Monoclinic MgCdCu2O4 from first principles

This crystal was built from CdZnO2 (Pmc21; itself made from ZnO by substitution) by replacing 50% of the Cd by Mg in an ordered pattern, then replacing Zn by Cu.

How was it computed?
Structure relaxed by PBE in the program VASP. Relaxed separately: the machine-learned potential PET-OMat-S.

Computing times, on virtual CPUs of a shared server
Method | k-points | One run
PBE (VASP) | 6×10×6 | 3.3 min on 4 CPUs
PET-OMat-S | n/a | under 1 s on 1 CPU
One run is the wall time to compute the 8-atom cell from scratch, at fixed geometry with those k-points, plus any analysis of its bands, orbitals and charges, which differs between methods.

The density of states is a broadened average over interpolated bands, and can be 20% or more from the value at the Fermi level itself. PBE often misses the gap of magnetic compounds like this one. The spins were started parallel, and another order may lie lower.

Where are the atoms?
The crystal is monoclinic (Pm). Its primitive cell in POSCAR format:
MgCdCu2O4
1.0
0 0.2359 -5.3673
3.3622 0 0
0 -5.7539 0.2573
O Cu Mg Cd
4 2 1 1
Direct
0.6223 0 0.699
0.1107 0.5 0.7926
0.5888 0.5 0.1699
0.1617 0 0.3685
0.9748 0 0.64
0.5283 0 0.3516
0.486 0.5 0.8246
0.0061 0.5 0.1539

What does the calculation predict?
Property | PBE | PET-OMat-S
Formation energy (eV/atom) | −1.064 | n/a
Spin moment per atom (μB) | 0.25 | n/a
Volume per atom (Å³) | 12.95 | 12.82
Bulk modulus (GPa) | n/a | 103
Density of states at E_F (states/eV per atom) | 0.52 | n/a

It has no band gap in PBE, and the states at the Fermi level are mainly Cu d and O p. PBEsol in the program GPAW has no result, as it didn't converge within the allowed steps.

What is known of its stability?
At 0 K, PET-OMat-S finds no imaginary vibration in a supercell of 32 atoms.